Relaxed structures: Cd2SnO4

In Cd2SnO4, one O atom in 16 (next to 3 Cd and 1 Sn) was replaced by N, F or P. All runs used one cell of 28 atoms, in which the atoms and the lattice relaxed.

Cd2SnO4 (Imma), relaxed in PBE (Quantum ESPRESSO):
{"group": "Imma", "cell": {"a": 6.506, "b": 6.55, "c": 9.556}, "sites": [["Cd", "4c", 0.25, 0.25, 0.25], ["Cd", "4e", 0, 0.25, 0.8601], ["O", "8h", 0, 0.011, 0.2846], ["O", "8i", 0.217, 0.25, 0.5001], ["Sn", "4b", 0, 0, 0.5]]}

N substituting for O (next to 3 Cd and 1 Sn) in Cd2SnO4 (Imma), 1 in 16, spin-polarized, relaxed in PBE (Quantum ESPRESSO):
28
Lattice="-6.5005 0 0 0 -6.549 0.0144 0 -0.0208 9.5906" pbc="T T T"
O -4.671 -4.936 0.016
O -1.829 -4.936 0.016
Sn -3.25 -3.283 0.011
O -4.669 -1.628 0.013
O -1.832 -1.628 0.013
Sn -3.25 -0.004 0.008
Cd 0 -4.923 1.353
O -3.25 -3.209 2.064
O -3.25 -0.076 2.072
Cd -4.878 -1.64 2.4
Cd -1.623 -1.64 2.4
O 0 -3.209 2.739
O 0 -0.075 2.732
Cd -3.25 -4.914 3.465
Sn 0 -6.549 4.801
O -5.093 -4.914 4.807
O -1.407 -4.914 4.807
Sn 0 -3.275 4.797
O -5.098 -1.634 4.8
O -1.403 -1.634 4.8
Cd -3.25 -1.696 6.136
O 0 -6.451 6.882
O 0 -3.356 6.879
Cd -4.867 -4.926 7.199
Cd -1.634 -4.926 7.199
O -3.25 -6.51 7.532
N -3.25 -3.402 7.49
Cd 0 -1.626 8.267

F substituting for O (next to 3 Cd and 1 Sn) in Cd2SnO4 (Imma), 1 in 16, relaxed in PBE (Quantum ESPRESSO):
28
Lattice="-6.5766 0 0 0 -6.552 -0.0276 0 0.0402 9.6046" pbc="T T T"
Sn -3.288 -3.288 0.12
Cd 0 -4.882 1.31
O -3.288 -0.062 2.059
O -3.288 -3.186 2.157
Cd -4.944 -1.61 2.4
Cd -1.633 -1.61 2.4
O 0 -3.185 2.722
O 0 -0.045 2.729
Cd -3.288 -4.936 3.488
O -5.154 -4.914 4.816
O -1.423 -4.914 4.816
Sn 0 -3.28 4.787
O -5.168 -1.63 4.789
O -1.409 -1.63 4.789
Sn 0 0.008 4.798
Cd -3.288 -1.406 5.962
O 0 -3.368 6.868
O 0 0.025 6.87
Cd -4.988 -4.945 7.203
Cd -1.588 -4.945 7.203
O -3.288 -6.394 7.481
F -3.288 -3.199 7.457
Cd 0 -1.666 8.286
O -4.692 -4.84 9.541
O -1.885 -4.84 9.541
O -4.684 -1.633 9.577
O -1.892 -1.633 9.577
Sn -3.288 0.025 9.596

P substituting for O (next to 3 Cd and 1 Sn) in Cd2SnO4 (Imma), 1 in 16, spin-polarized, relaxed in PBE (Quantum ESPRESSO):
28
Lattice="-6.559 0 0 0 -6.6178 0.0262 0 -0.0378 9.7003" pbc="T T T"
O -4.704 -5.019 0.084
O -1.855 -5.019 0.084
Sn -3.28 -3.349 0.133
O -4.718 -1.639 0.079
O -1.841 -1.639 0.079
Sn -3.28 -0.026 0.069
Cd 0 -4.981 1.409
O -3.28 -0.1 2.144
O -3.28 -3.242 2.161
Cd -4.945 -1.659 2.423
Cd -1.614 -1.659 2.423
O 0 -0.081 2.734
O 0 -3.258 2.808
Cd -3.28 -4.979 3.533
Sn 0 -6.611 4.813
O -5.182 -1.623 4.794
O -1.377 -1.623 4.794
O -5.157 -4.998 4.862
O -1.402 -4.998 4.862
Sn 0 -3.328 4.867
Cd -3.28 -1.33 5.908
O 0 -6.625 6.945
O 0 -3.435 6.957
Cd -4.989 -5.115 7.337
Cd -1.57 -5.115 7.337
P -3.28 -3.313 7.345
O -3.28 -6.579 7.689
Cd 0 -1.723 8.395
